Relaxed structures: KCN

Hydrostatic pressure was applied to KCN. The atoms and the lattice relaxed at each pressure.

KCN (R3m), unstable to distortion according to a learned potential, relaxed in HSE06 (VASP):
{"group": "R3m", "cell": {"a": 5.438, "c": 7.053}, "sites": [["C", "3a", 0, 0, 0.561], ["K", "3a", 0, 0, 0.9915], ["N", "3a", 0, 0, 0.395]]}

KCN (R3m), unstable to distortion according to a learned potential, relaxed in PBEsol (GPAW):
{"group": "R3m", "cell": {"a": 5.266, "c": 7.004}, "sites": [["C", "3a", 0, 0, 0.5623], ["K", "3a", 0, 0, 0.9911], ["N", "3a", 0, 0, 0.3942]]}

KCN (R3m), unstable to distortion according to a learned potential, relaxed in r2SCAN (VASP):
{"group": "R3m", "cell": {"a": 5.312, "c": 7.078}, "sites": [["C", "3a", 0, 0, 0.5609], ["K", "3a", 0, 0, 0.9918], ["N", "3a", 0, 0, 0.3949]]}

KCN (R3m), unstable to distortion according to a learned potential, relaxed in LDA (ABINIT):
{"group": "R3m", "cell": {"a": 5.082, "c": 6.897}, "sites": [["C", "3a", 0, 0, 0.5631], ["K", "3a", 0, 0, 0.9915], ["N", "3a", 0, 0, 0.3931]]}

KCN (R3m), unstable to distortion according to a learned potential, relaxed in TM (VASP):
{"group": "R3m", "cell": {"a": 5.211, "c": 7.044}, "sites": [["C", "3a", 0, 0, 0.5621], ["K", "3a", 0, 0, 0.9911], ["N", "3a", 0, 0, 0.3945]]}

KCN (R3m), unstable to distortion according to a learned potential, relaxed in BLYP (SIESTA):
{"group": "R3m", "cell": {"a": 5.549, "c": 7.108}, "sites": [["C", "3a", 0, 0, 0.5632], ["K", "3a", 0, 0, 0.9912], ["N", "3a", 0, 0, 0.3932]]}

KCN (R3m), at 5 GPa, relaxed in HSE06 (VASP):
{"group": "R3m", "cell": {"a": 5.021, "c": 6.868}, "sites": [["C", "3a", 0, 0, 0.5638], ["K", "3a", 0, 0, 0.9901], ["N", "3a", 0, 0, 0.3937]]}

KCN (R3m), at 5 GPa, relaxed in PBEsol (GPAW):
{"group": "R3m", "cell": {"a": 4.905, "c": 6.811}, "sites": [["C", "3a", 0, 0, 0.5652], ["K", "3a", 0, 0, 0.9897], ["N", "3a", 0, 0, 0.3926]]}

KCN (R3m), at 5 GPa, relaxed in r2SCAN (VASP):
{"group": "R3m", "cell": {"a": 4.969, "c": 6.872}, "sites": [["C", "3a", 0, 0, 0.5639], ["K", "3a", 0, 0, 0.9903], ["N", "3a", 0, 0, 0.3934]]}

KCN (R3m), at 5 GPa, relaxed in LDA (ABINIT):
{"group": "R3m", "cell": {"a": 4.805, "c": 6.724}, "sites": [["C", "3a", 0, 0, 0.5658], ["K", "3a", 0, 0, 0.99], ["N", "3a", 0, 0, 0.3918]]}

KCN (R3m), at 5 GPa, relaxed in TM (VASP):
{"group": "R3m", "cell": {"a": 4.912, "c": 6.841}, "sites": [["C", "3a", 0, 0, 0.565], ["K", "3a", 0, 0, 0.9898], ["N", "3a", 0, 0, 0.3928]]}

KCN (R3m), at 5 GPa, relaxed in BLYP (SIESTA):
{"group": "R3m", "cell": {"a": 5.1, "c": 6.936}, "sites": [["C", "3a", 0, 0, 0.5655], ["K", "3a", 0, 0, 0.99], ["N", "3a", 0, 0, 0.3921]]}

KCN (R3m), at 10 GPa, relaxed in HSE06 (VASP):
{"group": "R3m", "cell": {"a": 4.823, "c": 6.726}, "sites": [["C", "3a", 0, 0, 0.5658], ["K", "3a", 0, 0, 0.9893], ["N", "3a", 0, 0, 0.3925]]}

KCN (R3m), at 10 GPa, relaxed in PBEsol (GPAW):
{"group": "R3m", "cell": {"a": 4.723, "c": 6.671}, "sites": [["C", "3a", 0, 0, 0.5673], ["K", "3a", 0, 0, 0.989], ["N", "3a", 0, 0, 0.3914]]}

KCN (R3m), at 10 GPa, relaxed in r2SCAN (VASP):
{"group": "R3m", "cell": {"a": 4.789, "c": 6.728}, "sites": [["C", "3a", 0, 0, 0.5661], ["K", "3a", 0, 0, 0.9894], ["N", "3a", 0, 0, 0.3921]]}

KCN (R3m), at 10 GPa, relaxed in LDA (ABINIT):
{"group": "R3m", "cell": {"a": 4.648, "c": 6.6}, "sites": [["C", "3a", 0, 0, 0.5677], ["K", "3a", 0, 0, 0.9892], ["N", "3a", 0, 0, 0.3907]]}

KCN (R3m), at 10 GPa, relaxed in TM (VASP):
{"group": "R3m", "cell": {"a": 4.744, "c": 6.704}, "sites": [["C", "3a", 0, 0, 0.567], ["K", "3a", 0, 0, 0.989], ["N", "3a", 0, 0, 0.3916]]}

KCN (R3m), at 10 GPa, relaxed in BLYP (SIESTA):
{"group": "R3m", "cell": {"a": 4.892, "c": 6.794}, "sites": [["C", "3a", 0, 0, 0.5674], ["K", "3a", 0, 0, 0.9894], ["N", "3a", 0, 0, 0.3908]]}

KCN (R3m), at 20 GPa, relaxed in HSE06 (VASP):
{"group": "R3m", "cell": {"a": 4.588, "c": 6.527}, "sites": [["C", "3a", 0, 0, 0.5687], ["K", "3a", 0, 0, 0.9883], ["N", "3a", 0, 0, 0.3906]]}

KCN (R3m), at 20 GPa, relaxed in PBEsol (GPAW):
{"group": "R3m", "cell": {"a": 4.503, "c": 6.477}, "sites": [["C", "3a", 0, 0, 0.5702], ["K", "3a", 0, 0, 0.988], ["N", "3a", 0, 0, 0.3895]]}

KCN (R3m), at 20 GPa, relaxed in r2SCAN (VASP):
{"group": "R3m", "cell": {"a": 4.57, "c": 6.53}, "sites": [["C", "3a", 0, 0, 0.569], ["K", "3a", 0, 0, 0.9883], ["N", "3a", 0, 0, 0.3903]]}

KCN (R3m), at 20 GPa, relaxed in LDA (ABINIT):
{"group": "R3m", "cell": {"a": 4.45, "c": 6.422}, "sites": [["C", "3a", 0, 0, 0.5705], ["K", "3a", 0, 0, 0.9881], ["N", "3a", 0, 0, 0.389]]}

KCN (R3m), at 20 GPa, relaxed in TM (VASP):
{"group": "R3m", "cell": {"a": 4.536, "c": 6.513}, "sites": [["C", "3a", 0, 0, 0.5698], ["K", "3a", 0, 0, 0.9881], ["N", "3a", 0, 0, 0.3897]]}

KCN (R3m), at 20 GPa, relaxed in BLYP (SIESTA):
{"group": "R3m", "cell": {"a": 4.644, "c": 6.596}, "sites": [["C", "3a", 0, 0, 0.5702], ["K", "3a", 0, 0, 0.9882], ["N", "3a", 0, 0, 0.3891]]}
